Tetragonal BaSrLa2Cu2B2O10 from first principles

BaSrLa2Cu2B2O10 was modelled from BaLaCuBO5 (P4bm) by replacing 50% of the Ba by Sr in an ordered pattern.

VASP relaxed the cell in PBEsol, with PBE PAW potentials (B, O, Cu, Sr_sv, Ba_sv_GW, La), a 520 eV cutoff, Gaussian smearing of 0.1 eV. A copy was also relaxed with the machine-learned potential SevenNet-l3i5 and r2SCAN (GPAW).

Computing times, on virtual CPUs of a shared server
Method | k-points | One run
PBEsol (VASP) | 6×6×4 | not given
r2SCAN (GPAW) | 6×6×4 | 41 min on 8 CPUs
SevenNet-l3i5 | n/a | 1.3 s on 1 CPU
One run is the wall time to compute the 18-atom cell from scratch, at fixed geometry with those k-points, plus any analysis of its bands, orbitals and charges, which differs between methods.

The density of states is a broadened average over interpolated bands, and can be 20% or more from the value at the Fermi level itself. The k-mesh alone can make changes of about 3% in the density of states, so its trend here is hardly resolved.

The crystal is tetragonal (P4). Its primitive cell in fractional coordinates:
a, b, c = 5.485, 5.485, 7.465 Å; α, β, γ = 90°, 90°, 90°
B 0 0.5 0.2597
B 0.5 0 0.2597
O 0.8449 0.3411 0.171
O 0.6589 0.8449 0.171
O 0.3411 0.1551 0.171
O 0.1551 0.6589 0.171
O 0.2543 0.7481 0.7719
O 0.2519 0.2543 0.7719
O 0.7481 0.7457 0.7719
O 0.7457 0.2519 0.7719
O 0.5 0 0.4459
O 0 0.5 0.4459
Cu 0 0.5 0.7533
Cu 0.5 0 0.7533
Sr 0.5 0.5 0.5182
Ba 0 0 0.486
La 0.5 0.5 0.9933
La 0 0 0.9834

At 0 K, SevenNet-l3i5 finds no imaginary vibration in a supercell of 72 atoms.

Formation energy (eV/atom): PBEsol gives −2.577, SevenNet-l3i5 gives −2.480
Volume per atom (Å³): PBEsol gives 12.48, SevenNet-l3i5 gives 13.09, r2SCAN gives 12.81
Bulk modulus (GPa): SevenNet-l3i5 gives 102
Density of states within 0.4 eV of E_F (states/eV per atom): PBEsol gives 0.10, r2SCAN gives 0.10

It has no band gap in PBEsol, and the states at the Fermi level are mainly Cu d and O p.